Relaxed structures: C8H8N4O2

Hydrostatic pressure was applied to C8H8N4O2. The atoms and the lattice relaxed at each pressure.

C8H8N4O2 (P21/c), relaxed in HSE06+D3 (VASP) (doubtful: two programs disagree under rVV10):
{"group": "P2_1/c", "cell": {"a": 6.585, "b": 3.953, "c": 15.272, "beta": 100.07}, "sites": [["C", "4e", 0.2266, 0.6933, 0.8197], ["C", "4e", 0.3012, 0.0965, 0.0344], ["C", "4e", 0.3126, 0.5672, 0.447], ["C", "4e", 0.4363, 0.6791, 0.8396], ["H", "4e", 0.0758, 0.5018, 0.5998], ["H", "4e", 0.1269, 0.5999, 0.7612], ["H", "4e", 0.2182, 0.1632, 0.5233], ["H", "4e", 0.449, 0.0736, 0.6947], ["N", "4e", 0.1511, 0.6489, 0.3872], ["N", "4e", 0.489, 0.6686, 0.4212], ["O", "4e", 0.2049, 0.614, 0.5874]]}

C8H8N4O2 (P21/c), relaxed in rVV10 (our DFT code) (doubtful: two programs disagree under rVV10):
{"group": "P2_1/c", "cell": {"a": 6.63, "b": 3.88, "c": 15.271, "beta": 100.93}, "sites": [["C", "4e", 0.2231, 0.6895, 0.816], ["C", "4e", 0.2999, 0.0965, 0.034], ["C", "4e", 0.3104, 0.5685, 0.4457], ["C", "4e", 0.4339, 0.6737, 0.8373], ["H", "4e", 0.0792, 0.506, 0.6017], ["H", "4e", 0.1225, 0.5968, 0.7563], ["H", "4e", 0.215, 0.1584, 0.524], ["H", "4e", 0.4513, 0.0676, 0.6968], ["N", "4e", 0.1473, 0.6505, 0.3841], ["N", "4e", 0.4877, 0.6734, 0.4204], ["O", "4e", 0.2063, 0.6253, 0.5878]]}

C8H8N4O2 (P21/c), relaxed in r2SCAN+D3(BJ) (our DFT code) (doubtful: two programs disagree under rVV10):
{"group": "P2_1/c", "cell": {"a": 6.563, "b": 3.891, "c": 15.262, "beta": 100.96}, "sites": [["C", "4e", 0.225, 0.6841, 0.8176], ["C", "4e", 0.2983, 0.0939, 0.0334], ["C", "4e", 0.3106, 0.5733, 0.4462], ["C", "4e", 0.4368, 0.6752, 0.8387], ["H", "4e", 0.0776, 0.0005, 0.1008], ["H", "4e", 0.1246, 0.5888, 0.7585], ["H", "4e", 0.2135, 0.1631, 0.522], ["H", "4e", 0.4467, 0.0741, 0.6952], ["N", "4e", 0.1478, 0.6597, 0.3852], ["N", "4e", 0.4892, 0.6714, 0.421], ["O", "4e", 0.2032, 0.6206, 0.5866]]}

C8H8N4O2 (P21/c), relaxed in r2SCAN+D3(BJ)-ATM (our DFT code):
{"group": "P2_1/c", "cell": {"a": 6.568, "b": 3.911, "c": 15.301, "beta": 100.61}, "sites": [["C", "4e", 0.2273, 0.6828, 0.8187], ["C", "4e", 0.2981, 0.0944, 0.0333], ["C", "4e", 0.3115, 0.5734, 0.4466], ["C", "4e", 0.4387, 0.6738, 0.8397], ["H", "4e", 0.0765, 0.0022, 0.1003], ["H", "4e", 0.1278, 0.5867, 0.76], ["H", "4e", 0.2136, 0.1638, 0.5216], ["H", "4e", 0.4446, 0.0721, 0.694], ["N", "4e", 0.1495, 0.6602, 0.386], ["N", "4e", 0.4902, 0.6719, 0.4215], ["O", "4e", 0.2025, 0.6181, 0.5865]]}

C8H8N4O2 (P21/c), at 0.5 GPa, relaxed in HSE06+D3 (VASP):
{"group": "P2_1/c", "cell": {"a": 6.547, "b": 3.889, "c": 15.16, "beta": 100.34}, "sites": [["C", "4e", 0.2281, 0.6808, 0.8181], ["C", "4e", 0.2989, 0.096, 0.0337], ["C", "4e", 0.3122, 0.5728, 0.4463], ["C", "4e", 0.4393, 0.671, 0.8389], ["H", "4e", 0.0747, 0.0019, 0.1008], ["H", "4e", 0.1288, 0.5829, 0.7591], ["H", "4e", 0.2145, 0.161, 0.5217], ["H", "4e", 0.4441, 0.066, 0.6951], ["N", "4e", 0.1505, 0.6596, 0.3856], ["N", "4e", 0.4905, 0.6725, 0.421], ["O", "4e", 0.2019, 0.6167, 0.5871]]}

C8H8N4O2 (P21/c), at 0.5 GPa, relaxed in rVV10 (our DFT code):
{"group": "P2_1/c", "cell": {"a": 6.598, "b": 3.828, "c": 15.185, "beta": 101.44}, "sites": [["C", "4e", 0.222, 0.6826, 0.8141], ["C", "4e", 0.2985, 0.0962, 0.0334], ["C", "4e", 0.3093, 0.5718, 0.4449], ["C", "4e", 0.4342, 0.6688, 0.8363], ["H", "4e", 0.0794, 0.5038, 0.6025], ["H", "4e", 0.121, 0.5882, 0.7538], ["H", "4e", 0.2123, 0.1563, 0.5228], ["H", "4e", 0.4499, 0.0627, 0.6976], ["N", "4e", 0.1454, 0.6567, 0.3824], ["N", "4e", 0.488, 0.6762, 0.4201], ["O", "4e", 0.2047, 0.628, 0.5874]]}

C8H8N4O2 (P21/c), at 0.5 GPa, relaxed in r2SCAN+D3(BJ) (our DFT code):
{"group": "P2_1/c", "cell": {"a": 6.519, "b": 3.835, "c": 15.139, "beta": 101.26}, "sites": [["C", "4e", 0.2266, 0.67, 0.816], ["C", "4e", 0.2957, 0.0942, 0.0324], ["C", "4e", 0.3102, 0.5792, 0.4454], ["C", "4e", 0.44, 0.6645, 0.8382], ["H", "4e", 0.0765, 0.006, 0.1017], ["H", "4e", 0.1266, 0.5702, 0.7563], ["H", "4e", 0.2092, 0.1608, 0.5196], ["H", "4e", 0.4415, 0.0625, 0.6951], ["N", "4e", 0.1472, 0.6709, 0.3834], ["N", "4e", 0.491, 0.677, 0.421], ["O", "4e", 0.1999, 0.6215, 0.5861]]}

C8H8N4O2 (P21/c), at 0.5 GPa, relaxed in r2SCAN+D3(BJ)-ATM (our DFT code):
{"group": "P2_1/c", "cell": {"a": 6.533, "b": 3.851, "c": 15.168, "beta": 101.07}, "sites": [["C", "4e", 0.2268, 0.6727, 0.8167], ["C", "4e", 0.2964, 0.0945, 0.0327], ["C", "4e", 0.3106, 0.5778, 0.4457], ["C", "4e", 0.4396, 0.6663, 0.8385], ["H", "4e", 0.0763, 0.0052, 0.1014], ["H", "4e", 0.1269, 0.5737, 0.7572], ["H", "4e", 0.2105, 0.1611, 0.5202], ["H", "4e", 0.4424, 0.0641, 0.6949], ["N", "4e", 0.1479, 0.6684, 0.3841], ["N", "4e", 0.4908, 0.676, 0.4211], ["O", "4e", 0.2007, 0.6204, 0.5864]]}

C8H8N4O2 (P21/c), at 1 GPa, relaxed in HSE06+D3 (VASP):
{"group": "P2_1/c", "cell": {"a": 6.524, "b": 3.837, "c": 15.066, "beta": 100.69}, "sites": [["C", "4e", 0.2267, 0.6759, 0.8163], ["C", "4e", 0.298, 0.0961, 0.0336], ["C", "4e", 0.3113, 0.5746, 0.4457], ["C", "4e", 0.4389, 0.6671, 0.8377], ["H", "4e", 0.075, 0.0022, 0.1016], ["H", "4e", 0.1268, 0.5766, 0.7568], ["H", "4e", 0.2128, 0.1581, 0.5214], ["H", "4e", 0.4439, 0.0616, 0.6962], ["N", "4e", 0.1488, 0.6632, 0.3843], ["N", "4e", 0.4904, 0.6747, 0.4205], ["O", "4e", 0.2014, 0.6197, 0.5872]]}

C8H8N4O2 (P21/c), at 1 GPa, relaxed in rVV10 (our DFT code):
{"group": "P2_1/c", "cell": {"a": 6.569, "b": 3.784, "c": 15.114, "beta": 101.66}, "sites": [["C", "4e", 0.2225, 0.6745, 0.813], ["C", "4e", 0.2969, 0.095, 0.033], ["C", "4e", 0.3088, 0.5765, 0.4446], ["C", "4e", 0.4358, 0.6643, 0.8357], ["H", "4e", 0.0787, 0.5017, 0.6033], ["H", "4e", 0.1215, 0.5778, 0.7523], ["H", "4e", 0.2094, 0.1557, 0.5217], ["H", "4e", 0.447, 0.0594, 0.6981], ["N", "4e", 0.1446, 0.6648, 0.3814], ["N", "4e", 0.489, 0.6787, 0.4199], ["O", "4e", 0.2028, 0.6305, 0.5874]]}

C8H8N4O2 (P21/c), at 1 GPa, relaxed in r2SCAN+D3(BJ) (our DFT code):
{"group": "P2_1/c", "cell": {"a": 6.491, "b": 3.786, "c": 15.057, "beta": 101.54}, "sites": [["C", "4e", 0.2263, 0.6632, 0.8145], ["C", "4e", 0.2944, 0.0938, 0.0321], ["C", "4e", 0.3095, 0.5825, 0.4448], ["C", "4e", 0.4408, 0.66, 0.8373], ["H", "4e", 0.0762, 0.0075, 0.1025], ["H", "4e", 0.1261, 0.5614, 0.7544], ["H", "4e", 0.2068, 0.159, 0.5188], ["H", "4e", 0.4396, 0.0582, 0.6958], ["N", "4e", 0.146, 0.6769, 0.3822], ["N", "4e", 0.4915, 0.6797, 0.4207], ["O", "4e", 0.1984, 0.6242, 0.5861]]}

C8H8N4O2 (P21/c), at 1 GPa, relaxed in r2SCAN+D3(BJ)-ATM (our DFT code):
{"group": "P2_1/c", "cell": {"a": 6.504, "b": 3.801, "c": 15.082, "beta": 101.45}, "sites": [["C", "4e", 0.226, 0.6659, 0.8151], ["C", "4e", 0.2951, 0.094, 0.0323], ["C", "4e", 0.3097, 0.5813, 0.4451], ["C", "4e", 0.4401, 0.6618, 0.8376], ["H", "4e", 0.0764, 0.0067, 0.1022], ["H", "4e", 0.1258, 0.5649, 0.7551], ["H", "4e", 0.208, 0.1593, 0.5192], ["H", "4e", 0.441, 0.0598, 0.6957], ["N", "4e", 0.1463, 0.6746, 0.3827], ["N", "4e", 0.4911, 0.6787, 0.4208], ["O", "4e", 0.1994, 0.6233, 0.5863]]}

C8H8N4O2 (P21/c), at 1.5 GPa, relaxed in HSE06+D3 (VASP):
{"group": "P2_1/c", "cell": {"a": 6.499, "b": 3.794, "c": 14.986, "beta": 101.03}, "sites": [["C", "4e", 0.2258, 0.6689, 0.8151], ["C", "4e", 0.297, 0.0957, 0.0333], ["C", "4e", 0.3105, 0.578, 0.4452], ["C", "4e", 0.439, 0.6627, 0.8369], ["H", "4e", 0.0751, 0.0038, 0.1024], ["H", "4e", 0.1255, 0.5675, 0.7552], ["H", "4e", 0.2107, 0.1566, 0.5206], ["H", "4e", 0.443, 0.0575, 0.697], ["N", "4e", 0.1473, 0.6696, 0.3832], ["N", "4e", 0.4906, 0.6771, 0.4202], ["O", "4e", 0.2004, 0.622, 0.5873]]}

C8H8N4O2 (P21/c), at 1.5 GPa, relaxed in rVV10 (our DFT code):
{"group": "P2_1/c", "cell": {"a": 6.544, "b": 3.749, "c": 15.03, "beta": 101.91}, "sites": [["C", "4e", 0.2226, 0.6638, 0.8122], ["C", "4e", 0.2956, 0.0956, 0.0325], ["C", "4e", 0.3084, 0.5807, 0.4441], ["C", "4e", 0.4369, 0.6563, 0.8354], ["H", "4e", 0.0784, 0.0029, 0.1039], ["H", "4e", 0.1214, 0.5633, 0.7512], ["H", "4e", 0.207, 0.1539, 0.5203], ["H", "4e", 0.445, 0.0502, 0.6981], ["N", "4e", 0.1437, 0.673, 0.3805], ["N", "4e", 0.4896, 0.6828, 0.4198], ["O", "4e", 0.2013, 0.6301, 0.5874]]}

C8H8N4O2 (P21/c), at 1.5 GPa, relaxed in r2SCAN+D3(BJ) (our DFT code):
{"group": "P2_1/c", "cell": {"a": 6.468, "b": 3.747, "c": 14.986, "beta": 101.83}, "sites": [["C", "4e", 0.2255, 0.6576, 0.8133], ["C", "4e", 0.2934, 0.0936, 0.0319], ["C", "4e", 0.3088, 0.5851, 0.4443], ["C", "4e", 0.441, 0.656, 0.8366], ["H", "4e", 0.0763, 0.0088, 0.1031], ["H", "4e", 0.1249, 0.554, 0.7528], ["H", "4e", 0.2048, 0.1575, 0.5181], ["H", "4e", 0.4387, 0.054, 0.6964], ["N", "4e", 0.1447, 0.6816, 0.3812], ["N", "4e", 0.4917, 0.682, 0.4204], ["O", "4e", 0.1975, 0.6263, 0.5861]]}

C8H8N4O2 (P21/c), at 1.5 GPa, relaxed in r2SCAN+D3(BJ)-ATM (our DFT code):
{"group": "P2_1/c", "cell": {"a": 6.477, "b": 3.758, "c": 15.013, "beta": 101.7}, "sites": [["C", "4e", 0.2259, 0.6597, 0.8138], ["C", "4e", 0.2938, 0.0935, 0.032], ["C", "4e", 0.3091, 0.5844, 0.4446], ["C", "4e", 0.441, 0.6577, 0.8369], ["H", "4e", 0.0761, 0.0082, 0.1029], ["H", "4e", 0.1255, 0.5568, 0.7534], ["H", "4e", 0.2056, 0.158, 0.5184], ["H", "4e", 0.439, 0.056, 0.6963], ["N", "4e", 0.1453, 0.6801, 0.3816], ["N", "4e", 0.4916, 0.681, 0.4205], ["O", "4e", 0.1979, 0.6256, 0.5861]]}

C8H8N4O2 (P21/c), at 2 GPa, relaxed in HSE06+D3 (VASP):
{"group": "P2_1/c", "cell": {"a": 6.476, "b": 3.754, "c": 14.926, "beta": 101.31}, "sites": [["C", "4e", 0.2255, 0.6642, 0.8138], ["C", "4e", 0.2959, 0.0953, 0.033], ["C", "4e", 0.3099, 0.5803, 0.4447], ["C", "4e", 0.4396, 0.6596, 0.8362], ["H", "4e", 0.0749, 0.0046, 0.1029], ["H", "4e", 0.1249, 0.5615, 0.7534], ["H", "4e", 0.2087, 0.1551, 0.5199], ["H", "4e", 0.4415, 0.0547, 0.6976], ["N", "4e", 0.1462, 0.6738, 0.3821], ["N", "4e", 0.491, 0.6788, 0.4199], ["O", "4e", 0.1991, 0.6246, 0.587]]}

C8H8N4O2 (P21/c), at 2 GPa, relaxed in rVV10 (our DFT code):
{"group": "P2_1/c", "cell": {"a": 6.519, "b": 3.715, "c": 14.979, "beta": 102.09}, "sites": [["C", "4e", 0.223, 0.6574, 0.8114], ["C", "4e", 0.2943, 0.0947, 0.0322], ["C", "4e", 0.308, 0.5842, 0.4438], ["C", "4e", 0.4382, 0.6527, 0.8349], ["H", "4e", 0.0779, 0.0048, 0.1044], ["H", "4e", 0.1217, 0.5549, 0.7501], ["H", "4e", 0.2047, 0.1534, 0.5193], ["H", "4e", 0.4426, 0.0473, 0.6984], ["N", "4e", 0.1431, 0.6792, 0.3797], ["N", "4e", 0.4904, 0.6847, 0.4197], ["O", "4e", 0.1996, 0.6321, 0.5872]]}

C8H8N4O2 (P21/c), at 2 GPa, relaxed in r2SCAN+D3(BJ) (our DFT code):
{"group": "P2_1/c", "cell": {"a": 6.444, "b": 3.711, "c": 14.93, "beta": 101.97}, "sites": [["C", "4e", 0.2259, 0.6521, 0.8124], ["C", "4e", 0.2922, 0.093, 0.0316], ["C", "4e", 0.3084, 0.588, 0.444], ["C", "4e", 0.4422, 0.6527, 0.8361], ["H", "4e", 0.0757, 0.01, 0.1037], ["H", "4e", 0.1252, 0.5469, 0.7515], ["H", "4e", 0.2027, 0.1565, 0.5174], ["H", "4e", 0.4365, 0.0514, 0.6969], ["N", "4e", 0.1441, 0.6868, 0.3804], ["N", "4e", 0.4924, 0.6838, 0.4203], ["O", "4e", 0.196, 0.6284, 0.586]]}

C8H8N4O2 (P21/c), at 2 GPa, relaxed in r2SCAN+D3(BJ)-ATM (our DFT code):
{"group": "P2_1/c", "cell": {"a": 6.453, "b": 3.721, "c": 14.955, "beta": 101.89}, "sites": [["C", "4e", 0.2259, 0.6541, 0.8129], ["C", "4e", 0.2926, 0.0929, 0.0317], ["C", "4e", 0.3086, 0.5874, 0.4442], ["C", "4e", 0.4419, 0.6542, 0.8363], ["H", "4e", 0.0758, 0.0095, 0.1034], ["H", "4e", 0.1254, 0.5495, 0.7521], ["H", "4e", 0.2035, 0.157, 0.5177], ["H", "4e", 0.4372, 0.0531, 0.6968], ["N", "4e", 0.1445, 0.6854, 0.3808], ["N", "4e", 0.4922, 0.683, 0.4203], ["O", "4e", 0.1965, 0.6279, 0.5861]]}
